Relaxed structures: Lu3TlC

In Lu3TlC, one Lu atom in 24 was replaced by Sr or La. All runs used one cell of 40 atoms, in which the atoms and the lattice relaxed.

Lu3TlC (Pm-3m), relaxed in r2SCAN+SOC:
{"group": "Pm-3m", "cell": {"a": 4.738}, "sites": [["C", "1b", 0.5, 0.5, 0.5], ["Lu", "3c", 0, 0.5, 0.5], ["Tl", "1a", 0, 0, 0]]}

Lu3TlC (Pm-3m), relaxed in HSE12s:
{"group": "Pm-3m", "cell": {"a": 4.789}, "sites": [["C", "1b", 0.5, 0.5, 0.5], ["Lu", "3c", 0, 0.5, 0.5], ["Tl", "1a", 0, 0, 0]]}

Sr substituting for Lu in Lu3TlC (Pm-3m), 1 in 24, relaxed in r2SCAN:
{"group": "P4/mmm", "cell": {"a": 9.515, "c": 9.62}, "sites": [["C", "2g", 0, 0, 0.2643], ["C", "2h", 0.5, 0.5, 0.2507], ["C", "4i", 0, 0.5, 0.2508], ["Lu", "1b", 0, 0, 0.5], ["Lu", "1c", 0.5, 0.5, 0], ["Lu", "1d", 0.5, 0.5, 0.5], ["Lu", "2e", 0, 0.5, 0.5], ["Lu", "2f", 0, 0.5, 0], ["Lu", "8s", 0, 0.25, 0.2541], ["Lu", "8t", 0.2504, 0.5, 0.249], ["Sr", "1a", 0, 0, 0], ["Tl", "4j", 0.2547, 0.2547, 0], ["Tl", "4k", 0.2519, 0.2519, 0.5]]}

Sr substituting for Lu in Lu3TlC (Pm-3m), 1 in 24, relaxed in PBEsol:
{"group": "P4/mmm", "cell": {"a": 9.439, "c": 9.545}, "sites": [["C", "2g", 0, 0, 0.2641], ["C", "2h", 0.5, 0.5, 0.2506], ["C", "4i", 0, 0.5, 0.2509], ["Lu", "1b", 0, 0, 0.5], ["Lu", "1c", 0.5, 0.5, 0], ["Lu", "1d", 0.5, 0.5, 0.5], ["Lu", "2e", 0, 0.5, 0.5], ["Lu", "2f", 0, 0.5, 0], ["Lu", "8s", 0, 0.2501, 0.2542], ["Lu", "8t", 0.2504, 0.5, 0.2493], ["Sr", "1a", 0, 0, 0], ["Tl", "4j", 0.2548, 0.2548, 0], ["Tl", "4k", 0.2518, 0.2518, 0.5]]}

Sr substituting for Lu in Lu3TlC (Pm-3m), 1 in 24, relaxed in r2SCAN+SOC:
{"group": "P4/mmm", "cell": {"a": 9.489, "c": 9.597}, "sites": [["C", "2g", 0, 0, 0.2644], ["C", "2h", 0.5, 0.5, 0.2507], ["C", "4i", 0, 0.5, 0.2508], ["Lu", "1b", 0, 0, 0.5], ["Lu", "1c", 0.5, 0.5, 0], ["Lu", "1d", 0.5, 0.5, 0.5], ["Lu", "2e", 0, 0.5, 0.5], ["Lu", "2f", 0, 0.5, 0], ["Lu", "8s", 0, 0.25, 0.2542], ["Lu", "8t", 0.2504, 0.5, 0.249], ["Sr", "1a", 0, 0, 0], ["Tl", "4j", 0.2548, 0.2548, 0], ["Tl", "4k", 0.2518, 0.2518, 0.5]]}

Sr substituting for Lu in Lu3TlC (Pm-3m), 1 in 24, relaxed in HSE06:
{"group": "P4/mmm", "cell": {"a": 9.574, "c": 9.672}, "sites": [["C", "2g", 0, 0, 0.2638], ["C", "2h", 0.5, 0.5, 0.2507], ["C", "4i", 0, 0.5, 0.2508], ["Lu", "1b", 0, 0, 0.5], ["Lu", "1c", 0.5, 0.5, 0], ["Lu", "1d", 0.5, 0.5, 0.5], ["Lu", "2e", 0, 0.5, 0.5], ["Lu", "2f", 0, 0.5, 0], ["Lu", "8s", 0, 0.2498, 0.2535], ["Lu", "8t", 0.2505, 0.5, 0.249], ["Sr", "1a", 0, 0, 0], ["Tl", "4j", 0.2546, 0.2546, 0], ["Tl", "4k", 0.2518, 0.2518, 0.5]]}

La substituting for Lu in Lu3TlC (Pm-3m), 1 in 24, relaxed in r2SCAN:
{"group": "P4/mmm", "cell": {"a": 9.517, "c": 9.616}, "sites": [["C", "2g", 0, 0, 0.2605], ["C", "2h", 0.5, 0.5, 0.2506], ["C", "4i", 0, 0.5, 0.2506], ["La", "1a", 0, 0, 0], ["Lu", "1b", 0, 0, 0.5], ["Lu", "1c", 0.5, 0.5, 0], ["Lu", "1d", 0.5, 0.5, 0.5], ["Lu", "2e", 0, 0.5, 0.5], ["Lu", "2f", 0, 0.5, 0], ["Lu", "8s", 0, 0.2512, 0.2554], ["Lu", "8t", 0.2506, 0.5, 0.2495], ["Tl", "4j", 0.2538, 0.2538, 0], ["Tl", "4k", 0.2513, 0.2513, 0.5]]}

La substituting for Lu in Lu3TlC (Pm-3m), 1 in 24, relaxed in PBEsol:
{"group": "P4/mmm", "cell": {"a": 9.44, "c": 9.536}, "sites": [["C", "2g", 0, 0, 0.2603], ["C", "2h", 0.5, 0.5, 0.2504], ["C", "4i", 0, 0.5, 0.2505], ["La", "1a", 0, 0, 0], ["Lu", "1b", 0, 0, 0.5], ["Lu", "1c", 0.5, 0.5, 0], ["Lu", "1d", 0.5, 0.5, 0.5], ["Lu", "2e", 0, 0.5, 0.5], ["Lu", "2f", 0, 0.5, 0], ["Lu", "8s", 0, 0.251, 0.2549], ["Lu", "8t", 0.2505, 0.5, 0.2498], ["Tl", "4j", 0.2537, 0.2537, 0], ["Tl", "4k", 0.2511, 0.2511, 0.5]]}

La substituting for Lu in Lu3TlC (Pm-3m), 1 in 24, relaxed in r2SCAN+SOC:
{"group": "P4/mmm", "cell": {"a": 9.493, "c": 9.591}, "sites": [["C", "2g", 0, 0, 0.2607], ["C", "2h", 0.5, 0.5, 0.2506], ["C", "4i", 0, 0.5, 0.2506], ["La", "1a", 0, 0, 0], ["Lu", "1b", 0, 0, 0.5], ["Lu", "1c", 0.5, 0.5, 0], ["Lu", "1d", 0.5, 0.5, 0.5], ["Lu", "2e", 0, 0.5, 0.5], ["Lu", "2f", 0, 0.5, 0], ["Lu", "8s", 0, 0.2512, 0.2555], ["Lu", "8t", 0.2506, 0.5, 0.2494], ["Tl", "4j", 0.254, 0.254, 0], ["Tl", "4k", 0.2513, 0.2513, 0.5]]}

La substituting for Lu in Lu3TlC (Pm-3m), 1 in 24, relaxed in HSE06:
{"group": "P4/mmm", "cell": {"a": 9.573, "c": 9.671}, "sites": [["C", "2g", 0, 0, 0.2599], ["C", "2h", 0.5, 0.5, 0.2505], ["C", "4i", 0, 0.5, 0.2506], ["La", "1a", 0, 0, 0], ["Lu", "1b", 0, 0, 0.5], ["Lu", "1c", 0.5, 0.5, 0], ["Lu", "1d", 0.5, 0.5, 0.5], ["Lu", "2e", 0, 0.5, 0.5], ["Lu", "2f", 0, 0.5, 0], ["Lu", "8s", 0, 0.2511, 0.2551], ["Lu", "8t", 0.2506, 0.5, 0.2495], ["Tl", "4j", 0.2532, 0.2532, 0], ["Tl", "4k", 0.2512, 0.2512, 0.5]]}

La substituting for Lu in Lu3TlC (Pm-3m), 1 in 24, relaxed in HSE12s:
{"group": "P4/mmm", "cell": {"a": 9.592, "c": 9.693}, "sites": [["C", "2g", 0, 0, 0.26], ["C", "2h", 0.5, 0.5, 0.2505], ["C", "4i", 0, 0.5, 0.2506], ["La", "1a", 0, 0, 0], ["Lu", "1b", 0, 0, 0.5], ["Lu", "1c", 0.5, 0.5, 0], ["Lu", "1d", 0.5, 0.5, 0.5], ["Lu", "2e", 0, 0.5, 0.5], ["Lu", "2f", 0, 0.5, 0], ["Lu", "8s", 0, 0.251, 0.2551], ["Lu", "8t", 0.2505, 0.5, 0.2496], ["Tl", "4j", 0.2532, 0.2532, 0], ["Tl", "4k", 0.2512, 0.2512, 0.5]]}
